Crystal record: TiMoCo4 (R-3m)

This crystal was derived from TiNbCo4 (R-3m; itself made from TiCo2 by substitution) by replacing Nb by Mo.

VASP relaxed the cell in r2SCAN, with PBE PAW potentials (Ti_sv, Co, Mo_sv), a 450 eV cutoff, Gaussian smearing of 0.1 eV. A copy was also relaxed with PBEsol (VASP) and the machine-learned potential MACE-MPA-0.

Computing times, on virtual CPUs of a shared Intel Xeon server
Method | k-points | One run
r2SCAN (VASP) | 8×8×8 | 12 min on 16 CPUs
PBEsol (VASP) | 8×8×8 | 4.4 min on 16 CPUs
MACE-MPA-0 | n/a | under 1 s on 1 CPU
One run is the wall time to compute the 12-atom cell from scratch, at fixed geometry with those k-points, plus any analysis of its bands, orbitals and charges, which differs between methods.

r2SCAN tends to overstate a metal's moments. The density of states is a broadened average over interpolated bands, and can be 20% or more from the value at the Fermi level itself. Bulk TiMoCo4 was computed with parallel spins. At its relaxed geometry under PBEsol, one antiparallel start ends within 15 meV per magnetic atom, so the true order is left open. That test may not hold for r2SCAN, which finds much larger moments.

The crystal is trigonal (R-3m). Its primitive cell in fractional coordinates:
a, b, c = 4.712, 4.712, 8.205 Å; α, β, γ = 106.69°, 106.69°, 60°
Ti 0.191 0.191 0.5729
Ti 0.809 0.809 0.4271
Co 0.2503 0.2503 0.252
Co 0.7514 0.2503 0.252
Co 0.5 0.5 0.5
Co 0.2503 0.7514 0.252
Co 0.7497 0.7497 0.748
Co 0.2486 0.7497 0.748
Co 0 0 0
Co 0.7497 0.2486 0.748
Mo 0.6841 0.6841 0.0522
Mo 0.3159 0.3159 0.9478

Formation energy (eV/atom): PBEsol gives −0.174, MACE-MPA-0 gives −0.129
Spin moment per atom (μB): PBEsol gives 0.23
Volume per atom (Å³): PBEsol gives 11.67, MACE-MPA-0 gives 12.38
Bulk modulus (GPa): MACE-MPA-0 gives 178
Density of states within 0.4 eV of E_F (states/eV per atom): PBEsol gives 1.51

At 0 K, MACE-MPA-0 finds no imaginary vibration in a supercell of 48 atoms.